Triclinic Al8C2S5O3 from first principles

This crystal was derived from Al4CO4 (Cmc21) by replacing 62.5% of the O by S in an ordered pattern.

The geometry is from HSE06 (VASP, 520 eV cutoff). Values from r2SCAN (VASP) follow a separate relaxation.

Computing times, on virtual CPUs of a shared Intel Xeon server
Method | k-points | One run
HSE06 (VASP) | 3×3×2 | 8.7 min on 16 CPUs
r2SCAN (VASP) | 4×4×2 | 3.8 min on 2 CPUs
mBJ (VASP) | 4×4×2 | 4.7 min on 2 CPUs
r2SCAN0 (VASP) | 2×2×1 | 5 min on 1 CPU
One run is the wall time to compute the 18-atom cell from scratch, at fixed geometry with those k-points, plus any analysis of its bands, orbitals and charges, which differs between methods. Semilocal runs correct the energies, forces and stresses of HSE06 (VASP) for a coarse k-mesh, and a single run's time leaves them out.

An atom moved by 0.8 Å as the cell relaxed, so its bonds may not be those that it was built with. The formation energy's elemental references include diamond-cubic C and the S8 molecule. The HSE06 k-mesh is coarse, which can put its gap about 0.05 eV off.

Property | Method and value
Band gap (eV) | HSE06 gives 3.86, r2SCAN gives 3.26
Formation energy (eV/atom) | HSE06 gives −1.385, r2SCAN gives −1.481
Volume per atom (Å³) | HSE06 gives 16.20, r2SCAN gives 16.23

In HSE06 the gap is indirect. r2SCAN0 typically makes a semiconductor's gap 0.7 eV too wide. The hybrid r2SCAN0 in the program VASP disagrees on the band gap, giving 4.85 eV.

At 0 K, the machine-learned potential MACE-MPA-0 finds no imaginary vibration in a supercell of 72 atoms.

Triclinic, P1 (No. 1), with a = 5.603 Å, b = 5.747 Å, c = 9.873 Å, α = 88.5°, β = 88.8°, γ = 66.6°
C (0.783, 0.832, 0.324), (0.216, 0.195, 0.816)
O (0.775, 0.817, 0.648), (0.448, 0.461, 0.278), (0.672, 0.173, 0.038)
S (0.152, 0.181, 0.183), (0.630, 0.568, 0.860), (0.093, 0.700, 0.009), (0.922, 0.298, 0.502), (0.311, 0.695, 0.559)
Al (0.895, 0.914, 0.496), (0.009, 0.120, 0.973), (0.605, 0.611, 0.381), (0.403, 0.341, 0.925), (0.953, 0.465, 0.706), (0.098, 0.597, 0.229), (0.448, 0.901, 0.719), (0.585, 0.132, 0.212)